Trigonal CsK5Bi2 from first principles

CsK5Bi2 was built from CsNa5Bi2 (P3m1) by replacing Na by K.

How was it computed?
Our DFT code relaxed the cell in r2SCAN, with our DFT code's soft PAW datasets, plane waves to 500 eV, Gaussian smearing of 0.1 eV. That geometry also served for r2SCAN+SOC (our DFT code). A copy was also relaxed with PBEsol (our DFT code).

Computing times, on virtual CPUs of a shared AMD EPYC server
Method | k-points | One run
r2SCAN (our DFT code) | 7×7×3 | 77 s on 1 CPU
PBEsol (our DFT code) | 7×7×3 | 57 s on 1 CPU
r2SCAN+SOC (our DFT code) | 7×7×3 | 3.9 min on 6 CPUs
TASK (VASP) | 7×7×3 | not given
HSE06 (VASP) | 4×4×2 | not given
HSE03 (our DFT code) | 7×7×3 | 59 s on 8 CPUs
One run is the wall time to compute the 8-atom cell from scratch, at fixed geometry with those k-points, plus any analysis of its bands, orbitals and charges, which differs between methods.

The density of states is a broadened average over interpolated bands, and can be 20% or more from the value at the Fermi level itself.

Where are the atoms?
{"space_group": "P3m1 (No. 156)", "abc_angstrom": [6.231, 6.231, 11.308], "angles": [90, 90, 120], "sites": [["K", "1a", 0, 0, 0.3266], ["K", "1b", 0.3333, 0.6667, 0.4861], ["K", "1b", 0.3333, 0.6667, 0.8197], ["K", "1c", 0.6667, 0.3333, 0.1735], ["K", "1c", 0.6667, 0.3333, 0.6415], ["Cs", "1a", 0, 0, 0.9932], ["Bi", "1a", 0, 0, 0.6478], ["Bi", "1b", 0.3333, 0.6667, 0.1644]]}

What is known of its stability?
At 0 K, r2SCAN finds no imaginary vibration at the zone centre.

What does the calculation predict?
Property | r2SCAN | PBEsol | r2SCAN+SOC
Band gap (eV) | 0.33 | 0.00 | 0.04
Formation energy (eV/atom) | −0.504 | −0.380 | n/a
Volume per atom (Å³) | 47.52 | 46.07 | n/a
Density of states at E_F (states/eV per atom) | n/a | 0.54 | n/a
Highest phonon at Γ (cm⁻¹) | 120 | 119 | n/a

In r2SCAN the valence edge is mainly Bi p; the conduction edge is mainly K s. TASK in the program VASP disagrees on the band gap, giving 1.70 eV.